Relaxed structures: In3AlPAs3

In In3AlPAs3, one In atom in 12 (site 3 of 3) was replaced by Cd or Sn. All runs used one cell of 32 atoms, in which the atoms and the lattice relaxed.

Cd substituting for In (site 3 of 3) in In3AlPAs3 (P3m1), 1 in 12, relaxed in PBEsol (VASP):
{"group": "P3m1", "cell": {"a": 8.343, "c": 13.826}, "sites": [["Al", "1c", "2/3", "1/3", 0.2574], ["Al", "3d", 0.1674, 0.3347, 0.2573], ["As", "1a", 0, 0, 0.2026], ["As", "1a", 0, 0, 0.6764], ["As", "1c", "2/3", "1/3", 0.937], ["As", "3d", 0.0025, 0.5013, 0.6781], ["As", "3d", 0.1668, 0.3337, 0.9401], ["As", "3d", 0.5004, 0.0008, 0.2014], ["Cd", "1a", 0, 0, 0.4864], ["In", "1a", 0, 0, 0.0127], ["In", "1c", "2/3", "1/3", 0.7464], ["In", "3d", 0.0046, 0.5023, 0.486], ["In", "3d", 0.1647, 0.3294, 0.7504], ["In", "3d", 0.5008, 0.0016, 0.0115], ["P", "1c", "2/3", "1/3", 0.4291], ["P", "3d", 0.1659, 0.3317, 0.4273]]}

Sn substituting for In (site 3 of 3) in In3AlPAs3 (P3m1), 1 in 12, relaxed in PBEsol (VASP):
{"group": "P3m1", "cell": {"a": 8.406, "c": 13.743}, "sites": [["Al", "1c", "2/3", "1/3", 0.2529], ["Al", "3d", 0.1673, 0.3346, 0.2536], ["As", "1a", 0, 0, 0.2032], ["As", "1a", 0, 0, 0.6797], ["As", "1c", "2/3", "1/3", 0.9416], ["As", "3d", 0.1663, 0.3326, 0.9406], ["As", "3d", 0.5001, 0.0002, 0.2019], ["As", "3d", 0.5006, 0.0012, 0.6806], ["In", "1a", 0, 0, 0.0105], ["In", "1c", "2/3", "1/3", 0.7507], ["In", "3d", 0.0004, 0.5002, 0.0095], ["In", "3d", 0.1674, 0.3348, 0.749], ["In", "3d", 0.5016, 0.0032, 0.4894], ["P", "1c", "2/3", "1/3", 0.4262], ["P", "3d", 0.1695, 0.339, 0.4269], ["Sn", "1a", 0, 0, 0.4851]]}
